Crystal record: Hg8S3Se3Te2 (P3m1)

Hg8S3Se3Te2 was built from Zn8S3Se3Te2 (P3m1; itself made from ZnS by substitution) by replacing Zn by Hg.

The DFT code relaxed the cell in LDA, with the DFT code's soft PAW datasets, plane waves to 420 eV, Gaussian smearing of 0.02 eV. A copy was also relaxed with the machine-learned potential PET-OMat-S and r2SCAN+D3(BJ)-ATM.

Computing times, on virtual CPUs of a shared Intel Xeon (Granite Rapids) server
Method | k-points | One run
LDA | 7×7×1 | 2.6 min on 2 CPUs
r2SCAN+D3(BJ)-ATM | 7×7×1 | 76 s on 2 CPUs
PET-OMat-S | n/a | under 1 s on 1 CPU
One run is the wall time to compute the 16-atom cell from scratch, at fixed geometry with those k-points, plus any analysis of its bands, orbitals and charges, which differs between methods.

The formation energy's elemental references include the S8 molecule.

data_Hg8S3Se3Te2
_symmetry_space_group_name_H-M 'P3m1'
_symmetry_Int_Tables_number 156
_cell_length_a 4.278
_cell_length_b 4.278
_cell_length_c 28.137
_cell_angle_alpha 90
_cell_angle_beta 90
_cell_angle_gamma 120
loop_
_atom_site_label
_atom_site_fract_x
_atom_site_fract_y
_atom_site_fract_z
S1 0.6667 0.3333 0.4712
S2 0.3333 0.6667 0.2158
S3 0.6667 0.3333 0.9759
Hg1 0.6667 0.3333 0.3825
Hg2 0.3333 0.6667 0.126
Hg3 0 0 0.2416
Hg4 0 0 0.0008
Hg5 0.6667 0.3333 0.8872
Hg6 0.3333 0.6667 0.6213
Hg7 0 0 0.7468
Hg8 0 0 0.4962
Se1 0 0 0.0944
Se2 0.3333 0.6667 0.7147
Se3 0 0 0.5898
Te1 0 0 0.3406
Te2 0 0 0.8452

Formation energy (eV/atom): LDA gives −0.177, PET-OMat-S gives −0.137, r2SCAN+D3(BJ)-ATM gives −0.208
Volume per atom (Å³): LDA gives 27.87, PET-OMat-S gives 30.86, r2SCAN+D3(BJ)-ATM gives 29.24
Highest TO phonon at Γ (cm⁻¹): LDA gives 267, PET-OMat-S gives 237

It has no band gap in LDA.

At 0 K, LDA finds no imaginary vibration at the zone centre, though PET-OMat-S finds a vibration that is very soft or unstable.